Relaxed structures: Y3RhZn2

In Y3RhZn2, every Y atom was replaced by Sc or Gd. Each began in the structure of Y3RhZn2, and the atoms and the lattice relaxed within its symmetry.

Y3RhZn2 (P4/mmm), relaxed in PBEsol (our DFT code):
{"group": "P4/mmm", "cell": {"a": 3.481, "c": 10.401}, "sites": [["Rh", "1d", 0.5, 0.5, 0.5], ["Y", "1a", 0, 0, 0], ["Y", "2g", 0, 0, 0.3444], ["Zn", "2h", 0.5, 0.5, 0.1681]]}

Y3RhZn2 (P4/mmm), relaxed in vdW-DF3-opt1 (Quantum ESPRESSO):
{"group": "P4/mmm", "cell": {"a": 3.481, "c": 10.387}, "sites": [["Rh", "1d", 0.5, 0.5, 0.5], ["Y", "1a", 0, 0, 0], ["Y", "2g", 0, 0, 0.3438], ["Zn", "2h", 0.5, 0.5, 0.1678]]}

Sc3RhZn2 (P4/mmm), relaxed in vdW-DF3-opt1 (Quantum ESPRESSO):
{"group": "P4/mmm", "cell": {"a": 3.262, "c": 9.772}, "sites": [["Rh", "1d", 0.5, 0.5, 0.5], ["Sc", "1a", 0, 0, 0], ["Sc", "2g", 0, 0, 0.3423], ["Zn", "2h", 0.5, 0.5, 0.1692]]}

Sc3RhZn2 (P4/mmm), relaxed in r2SCAN (our DFT code):
{"group": "P4/mmm", "cell": {"a": 3.282, "c": 9.932}, "sites": [["Rh", "1d", 0.5, 0.5, 0.5], ["Sc", "1a", 0, 0, 0], ["Sc", "2g", 0, 0, 0.343], ["Zn", "2h", 0.5, 0.5, 0.1704]]}

Sc3RhZn2 (P4/mmm), relaxed in HSE06 (our DFT code):
{"group": "P4/mmm", "cell": {"a": 3.299, "c": 9.968}, "sites": [["Rh", "1d", 0.5, 0.5, 0.5], ["Sc", "1a", 0, 0, 0], ["Sc", "2g", 0, 0, 0.3454], ["Zn", "2h", 0.5, 0.5, 0.1703]]}

Gd3RhZn2 (P4/mmm), spin-polarized, relaxed in r2SCAN (our DFT code):
{"group": "P4/mmm", "cell": {"a": 3.547, "c": 10.556}, "sites": [["Gd", "1a", 0, 0, 0], ["Gd", "2g", 0, 0, 0.3441], ["Rh", "1d", 0.5, 0.5, 0.5], ["Zn", "2h", 0.5, 0.5, 0.1701]]}

Gd3RhZn2 (P4/mmm), spin-polarized, relaxed in HSE06 (our DFT code):
{"group": "P4/mmm", "cell": {"a": 3.556, "c": 10.759}, "sites": [["Gd", "1a", 0, 0, 0], ["Gd", "2g", 0, 0, 0.3466], ["Rh", "1d", 0.5, 0.5, 0.5], ["Zn", "2h", 0.5, 0.5, 0.1701]]}

Sc3RhZn2 (P4/mmm), held on the lattice of Y3RhZn2, relaxed in PBEsol (our DFT code):
{"group": "P4/mmm", "cell": {"a": 3.481, "c": 10.4}, "sites": [["Rh", "1d", 0.5, 0.5, 0.5], ["Sc", "1a", 0, 0, 0], ["Sc", "2g", 0, 0, 0.3503], ["Zn", "2h", 0.5, 0.5, 0.1735]]}

Sc3RhZn2 (P4/mmm), held on the lattice of Y3RhZn2, relaxed in r2SCAN (our DFT code):
{"group": "P4/mmm", "cell": {"a": 3.515, "c": 10.55}, "sites": [["Rh", "1d", 0.5, 0.5, 0.5], ["Sc", "1a", 0, 0, 0], ["Sc", "2g", 0, 0, 0.3507], ["Zn", "2h", 0.5, 0.5, 0.1743]]}

Sc3RhZn2 (P4/mmm), held on the lattice of Y3RhZn2, relaxed in HSE06 (our DFT code):
{"group": "P4/mmm", "cell": {"a": 3.533, "c": 10.58}, "sites": [["Rh", "1d", 0.5, 0.5, 0.5], ["Sc", "1a", 0, 0, 0], ["Sc", "2g", 0, 0, 0.3534], ["Zn", "2h", 0.5, 0.5, 0.1738]]}
